Relaxed structures: ZnO

Hydrostatic pressure was applied to ZnO. The atoms and the lattice relaxed at each pressure.

ZnO (P63mc), relaxed in PBE+D3 (CP2K):
{"group": "P6_3mc", "cell": {"a": 3.28, "c": 5.294}, "sites": [["O", "2b", "1/3", "2/3", 0.3797], ["Zn", "2b", "1/3", "2/3", 0.0006]]}

ZnO (P63mc), at 4 GPa, relaxed in PBE (VASP):
{"group": "P6_3mc", "cell": {"a": 3.256, "c": 5.253}, "sites": [["O", "2b", "1/3", "2/3", 0.3797], ["Zn", "2b", "1/3", "2/3", 0.0006]]}

ZnO (P63mc), at 4 GPa, relaxed in r2SCAN (VASP):
{"group": "P6_3mc", "cell": {"a": 3.215, "c": 5.18}, "sites": [["O", "2b", "1/3", "2/3", 0.38], ["Zn", "2b", "1/3", "2/3", 0.0003]]}

ZnO (P63mc), at 4 GPa, relaxed in PBE+D3 (CP2K):
{"group": "P6_3mc", "cell": {"a": 3.248, "c": 5.243}, "sites": [["O", "2b", "1/3", "2/3", 0.3797], ["Zn", "2b", "1/3", "2/3", 0.0006]]}

ZnO (P63mc), at 8 GPa, relaxed in PBE (VASP):
{"group": "P6_3mc", "cell": {"a": 3.228, "c": 5.207}, "sites": [["O", "2b", "1/3", "2/3", 0.3798], ["Zn", "2b", "1/3", "2/3", 0.0006]]}

ZnO (P63mc), at 8 GPa, relaxed in r2SCAN (VASP):
{"group": "P6_3mc", "cell": {"a": 3.19, "c": 5.144}, "sites": [["O", "2b", "1/3", "2/3", 0.3798], ["Zn", "2b", "1/3", "2/3", 0.0005]]}

ZnO (P63mc), at 8 GPa, relaxed in PBE+D3 (CP2K):
{"group": "P6_3mc", "cell": {"a": 3.22, "c": 5.199}, "sites": [["O", "2b", "1/3", "2/3", 0.3796], ["Zn", "2b", "1/3", "2/3", 0.0007]]}

ZnO (P63mc), at 12 GPa, relaxed in PBE (VASP):
{"group": "P6_3mc", "cell": {"a": 3.204, "c": 5.165}, "sites": [["O", "2b", "1/3", "2/3", 0.3798], ["Zn", "2b", "1/3", "2/3", 0.0005]]}

ZnO (P63mc), at 12 GPa, relaxed in r2SCAN (VASP):
{"group": "P6_3mc", "cell": {"a": 3.168, "c": 5.108}, "sites": [["O", "2b", "1/3", "2/3", 0.3798], ["Zn", "2b", "1/3", "2/3", 0.0005]]}

ZnO (P63mc), at 12 GPa, relaxed in PBE+D3 (CP2K):
{"group": "P6_3mc", "cell": {"a": 3.195, "c": 5.16}, "sites": [["O", "2b", "1/3", "2/3", 0.3795], ["Zn", "2b", "1/3", "2/3", 0.0008]]}
